Relaxed structures: Ni4AuCuSn2

Biaxial strain was applied to Ni4AuCuSn2 in the (10-10) plane. Positive strain is tensile. Indices refer to the conventional cell of the ordered crystal (R-3m). On the cubic axes of the simpler crystal in which Cu and Au aren't told apart, (10-10) is of the type {211}. The atoms and the rest of the lattice relaxed, so that the only stress is the imposed one.

Ni4AuCuSn2 (R-3m), relaxed in PBE (VASP):
{"group": "R-3m", "cell": {"a": 4.302, "c": 21.283}, "sites": [["Au", "3a", 0, 0, 0], ["Cu", "3b", 0, 0, 0.5], ["Ni", "6c", 0, 0, 0.1277], ["Ni", "6c", 0, 0, 0.3803], ["Sn", "6c", 0, 0, 0.2486]]}

Ni4AuCuSn2 (R-3m), relaxed in BLYP (SIESTA):
{"group": "R-3m", "cell": {"a": 4.382, "c": 21.955}, "sites": [["Au", "3a", 0, 0, 0], ["Cu", "3b", 0, 0, 0.5], ["Ni", "6c", 0, 0, 0.1281], ["Ni", "6c", 0, 0, 0.3832], ["Sn", "6c", 0, 0, 0.248]]}

Ni4AuCuSn2 (R-3m), -3.6% biaxial strain in the (10-10) plane, relaxed in PBE (VASP):
{"group": "C2/m", "cell": {"a": 7.944, "b": 4.147, "c": 7.686, "beta": 117.94}, "sites": [["Au", "2a", 0, 0, 0], ["Cu", "2d", 0, 0.5, 0.5], ["Ni", "4i", 0.1151, 0.5, 0.8632], ["Ni", "4i", 0.1341, 0, 0.3825], ["Sn", "4i", 0.2397, 0, 0.746]]}

Ni4AuCuSn2 (R-3m), -3.6% biaxial strain in the (10-10) plane, relaxed in BLYP (SIESTA):
{"group": "C2/m", "cell": {"a": 8.103, "b": 4.224, "c": 7.907, "beta": 117.64}, "sites": [["Au", "2a", 0, 0, 0], ["Cu", "2d", 0, 0.5, 0.5], ["Ni", "4i", 0.111, 0.5, 0.858], ["Ni", "4i", 0.1373, 0, 0.383], ["Sn", "4i", 0.237, 0, 0.7445]]}

Ni4AuCuSn2 (R-3m), -3.6% biaxial strain in the (10-10) plane, other dimensions held, relaxed in PBE (VASP):
{"group": "C2/m", "cell": {"a": 7.451, "b": 4.147, "c": 7.276, "beta": 109.96}, "sites": [["Au", "2a", 0, 0, 0], ["Cu", "2d", 0, 0.5, 0.5], ["Ni", "4i", 0.1219, 0.5, 0.8612], ["Ni", "4i", 0.1248, 0, 0.3832], ["Sn", "4i", 0.2491, 0.5, 0.2527]]}

Ni4AuCuSn2 (R-3m), -3.6% biaxial strain in the (10-10) plane, other dimensions held, relaxed in BLYP (SIESTA):
{"group": "C2/m", "cell": {"a": 7.59, "b": 4.224, "c": 7.494, "beta": 109.73}, "sites": [["Au", "2a", 0, 0, 0], ["Cu", "2d", 0, 0.5, 0.5], ["Ni", "4i", 0.1212, 0.5, 0.8579], ["Ni", "4i", 0.1234, 0, 0.384], ["Sn", "4i", 0.2488, 0.5, 0.2543]]}
